Crystal record: ZrSc5Ru2Pt4 (I4/mmm)

ZrSc5Ru2Pt4 was built from Sc3RuPt2 (P4/mmm) by replacing 16.7% of the Sc by Zr in an ordered pattern.

How was it computed?
r2SCAN: meta-GGA DFT (our DFT code), gave the structure
PBEsol: plane-wave DFT (our DFT code), relaxed for itself
MACE-MPA-0: machine-learned potential, relaxed for itself
SG4: plane-wave DFT (VASP), relaxed for itself

Computing times, on virtual CPUs of a shared AMD EPYC server
Method | k-points | One run
r2SCAN (our DFT code) | 7×7×7 | 69 s on 1 CPU
PBEsol (our DFT code) | 7×7×7 | 48 s on 1 CPU
SG4 (VASP) | 7×7×7 | not given
r2SCAN+D3(BJ)+SOC (our DFT code) | 7×7×7 | 78 s on 2 CPUs
MACE-MPA-0 | n/a | under 1 s on 1 CPU
One run is the wall time to compute the 12-atom cell from scratch, at fixed geometry with those k-points, plus any analysis of its bands, orbitals and charges, which differs between methods.

SG4 is a GGA for solids, built on the semiclassical atom's expansion to fourth order. The density of states is a broadened average over interpolated bands, and can be 20% or more from the value at the Fermi level itself.

Where are the atoms?
The crystal is tetragonal (I4/mmm). Its primitive cell in POSCAR format:
ZrSc5Ru2Pt4
1.0
-3.3204 3.3204 0
-3.3204 -3.3204 0
3.3204 0 9.4594
Zr Sc Ru Pt
1 5 2 4
Direct
0 0 0
0.5 0.5 0
0.1713 0.1713 0.3426
0.6699 0.6699 0.3399
0.3301 0.3301 0.6601
0.8287 0.8287 0.6574
0.25 0.75 0.5
0.75 0.25 0.5
0.0825 0.5825 0.1651
0.5825 0.0825 0.1651
0.4175 0.9175 0.8349
0.9175 0.4175 0.8349

What does the calculation predict?
Method | Formation energy (eV/atom) | Volume per atom (Å³) | Bulk modulus (GPa) | Density of states within 0.4 eV of E_F (states/eV per atom)
r2SCAN | −1.086 | 17.38 | n/a | 0.51
PBEsol | −0.979 | 16.96 | 158 | 0.57
MACE-MPA-0 | −1.007 | 17.60 | 140 | n/a
SG4 | −0.940 | 17.01 | n/a | 0.56

It has no band gap in r2SCAN.

What is known of its stability?
At 0 K, r2SCAN finds no imaginary vibration at the zone centre. Its r2SCAN energy of mixing from Sc3RuPt2 and Zr3RuPt2 in the P4/mmm structure is +19 meV/atom.